Pb2Sc2Se5 (P3m1)

This crystal was built from Pb2Bi2Se5 (P-3m1) by replacing Bi by Sc, then rearranging the Pb and Sc atoms into a pattern of space group P3m1.

Structure relaxed by rev-vdW-DF2 in the program VASP.

Computing times, on virtual CPUs of a shared server
Method | k-points | One run
rev-vdW-DF2 (VASP) | 9×9×1 | 3.6 min on 12 CPUs
One run is the wall time to compute the 18-atom cell from scratch, at fixed geometry with those k-points, plus any analysis of its bands, orbitals and charges, which differs between methods.

The density of states is a broadened average over interpolated bands, and can be 20% or more from the value at the Fermi level itself. In rev-vdW-DF2 another ordering, of space group P-3m1, lies 63 meV/atom lower.

Formation energy (eV/atom): rev-vdW-DF2 gives −1.077
Volume per atom (Å³): rev-vdW-DF2 gives 26.20
Density of states within 0.4 eV of E_F (states/eV per atom): rev-vdW-DF2 gives 0.37

It has no band gap in rev-vdW-DF2, and the states at the Fermi level are mainly Se p and Sc d.

The crystal is trigonal (P3m1). Its primitive cell in fractional coordinates:
a, b, c = 3.954, 3.954, 34.832 Å; α, β, γ = 90°, 90°, 120°
Se 0.3333 0.6667 0.2843
Se 0.3333 0.6667 0.805
Se 0.6667 0.3333 0.4023
Se 0.6667 0.3333 0.8928
Se 0.3333 0.6667 0.1129
Se 0.3333 0.6667 0.6059
Se 0 0 0.9809
Se 0 0 0.4879
Se 0.6667 0.3333 0.2002
Se 0.6667 0.3333 0.7218
Pb 0.6667 0.3333 0.0544
Pb 0.6667 0.3333 0.5564
Pb 0 0 0.3309
Pb 0 0 0.675
Sc 0.3333 0.6667 0.4446
Sc 0.3333 0.6667 0.9389
Sc 0 0 0.8424
Sc 0 0 0.1634